Relaxed structures: Zn8S7Te

A uniaxial stress strained Zn8S7Te along [11-20]. Positive strain is tensile. Indices refer to the conventional cell of the ordered crystal (P3m1). The atoms and the rest of the lattice relaxed, so that the only stress is the imposed one.

Zn8S7Te (P3m1), relaxed in PBEsol (VASP):
{"group": "P3m1", "cell": {"a": 3.85, "c": 25.216}, "sites": [["S", "1a", 0, 0, 0.3476], ["S", "1a", 0, 0, 0.7118], ["S", "1b", "1/3", "2/3", 0.1044], ["S", "1b", "1/3", "2/3", 0.5904], ["S", "1c", "2/3", "1/3", 0.2257], ["S", "1c", "2/3", "1/3", 0.469], ["S", "1c", "2/3", "1/3", 0.8337], ["Te", "1a", 0, 0, 0.9666], ["Zn", "1a", 0, 0, 0.2552], ["Zn", "1a", 0, 0, 0.6196], ["Zn", "1a", 0, 0, 0.8631], ["Zn", "1b", "1/3", "2/3", 0.0135], ["Zn", "1b", "1/3", "2/3", 0.4982], ["Zn", "1c", "2/3", "1/3", 0.1335], ["Zn", "1c", "2/3", "1/3", 0.3768], ["Zn", "1c", "2/3", "1/3", 0.7413]]}

Zn8S7Te (P3m1), -1.2% uniaxial strain along [11-20], relaxed in PBEsol (VASP):
{"group": "Cm", "cell": {"a": 6.701, "b": 3.804, "c": 25.278, "beta": 90.01}, "sites": [["S", "2a", 0.007, 0, 0.3474], ["S", "2a", 0.1662, 0.5, 0.1043], ["S", "2a", 0.1673, 0.5, 0.5903], ["S", "2a", 0.3261, 0, 0.8335], ["S", "2a", 0.3359, 0, 0.2256], ["S", "2a", 0.3376, 0, 0.4688], ["S", "2a", 0.4969, 0.5, 0.7117], ["Te", "2a", 0.4959, 0.5, 0.9664], ["Zn", "2a", 0.0045, 0, 0.2554], ["Zn", "2a", 0.1656, 0.5, 0.0138], ["Zn", "2a", 0.1689, 0.5, 0.4983], ["Zn", "2a", 0.3281, 0, 0.7413], ["Zn", "2a", 0.3351, 0, 0.1337], ["Zn", "2a", 0.3383, 0, 0.377], ["Zn", "2a", 0.4949, 0.5, 0.8631], ["Zn", "2a", 0.4986, 0.5, 0.6197]]}

Zn8S7Te (P3m1), +1.2% uniaxial strain along [11-20], relaxed in PBEsol (VASP):
{"group": "Cm", "cell": {"a": 6.638, "b": 3.897, "c": 25.157, "beta": 90.02}, "sites": [["S", "2a", 0.0063, 0, 0.3477], ["S", "2a", 0.1611, 0.5, 0.8338], ["S", "2a", 0.1679, 0.5, 0.2258], ["S", "2a", 0.1696, 0.5, 0.4691], ["S", "2a", 0.3321, 0, 0.1045], ["S", "2a", 0.3342, 0, 0.5905], ["S", "2a", 0.4984, 0.5, 0.7119], ["Te", "2a", 0.4965, 0.5, 0.9668], ["Zn", "2a", 0.0032, 0, 0.2551], ["Zn", "2a", 0.163, 0.5, 0.7412], ["Zn", "2a", 0.1676, 0.5, 0.1334], ["Zn", "2a", 0.171, 0.5, 0.3767], ["Zn", "2a", 0.3327, 0, 0.0133], ["Zn", "2a", 0.3342, 0, 0.4981], ["Zn", "2a", 0.4967, 0.5, 0.8629], ["Zn", "2a", 0.4989, 0.5, 0.6195]]}

Zn8S7Te (P3m1), +2.4% uniaxial strain along [11-20], relaxed in PBEsol (VASP):
{"group": "Cm", "cell": {"a": 6.605, "b": 3.943, "c": 25.105, "beta": 90.03}, "sites": [["S", "2a", 0.0143, 0, 0.3478], ["S", "2a", 0.1529, 0.5, 0.8339], ["S", "2a", 0.1711, 0.5, 0.2259], ["S", "2a", 0.1745, 0.5, 0.4692], ["S", "2a", 0.3314, 0, 0.1046], ["S", "2a", 0.335, 0, 0.5907], ["S", "2a", 0.4951, 0.5, 0.712], ["Te", "2a", 0.4911, 0.5, 0.9669], ["Zn", "2a", 0.0085, 0, 0.255], ["Zn", "2a", 0.1577, 0.5, 0.741], ["Zn", "2a", 0.1691, 0.5, 0.1333], ["Zn", "2a", 0.1769, 0.5, 0.3766], ["Zn", "2a", 0.3303, 0, 0.0132], ["Zn", "2a", 0.3372, 0, 0.498], ["Zn", "2a", 0.4905, 0.5, 0.8627], ["Zn", "2a", 0.4976, 0.5, 0.6194]]}

Zn8S7Te (P3m1), +2.4% uniaxial strain along [11-20], other dimensions held, relaxed in PBEsol (VASP):
{"group": "Cm", "cell": {"a": 6.669, "b": 3.943, "c": 25.217, "beta": 90.0}, "sites": [["S", "2a", 0.0095, 0, 0.3478], ["S", "2a", 0.158, 0.5, 0.834], ["S", "2a", 0.169, 0.5, 0.2259], ["S", "2a", 0.1719, 0.5, 0.4692], ["S", "2a", 0.3316, 0, 0.1045], ["S", "2a", 0.3345, 0, 0.5906], ["S", "2a", 0.4971, 0.5, 0.712], ["Te", "2a", 0.4942, 0.5, 0.9671], ["Zn", "2a", 0.0049, 0, 0.255], ["Zn", "2a", 0.1611, 0.5, 0.7411], ["Zn", "2a", 0.1678, 0.5, 0.1332], ["Zn", "2a", 0.1735, 0.5, 0.3766], ["Zn", "2a", 0.3316, 0, 0.0131], ["Zn", "2a", 0.3359, 0, 0.498], ["Zn", "2a", 0.4943, 0.5, 0.8628], ["Zn", "2a", 0.4984, 0.5, 0.6194]]}
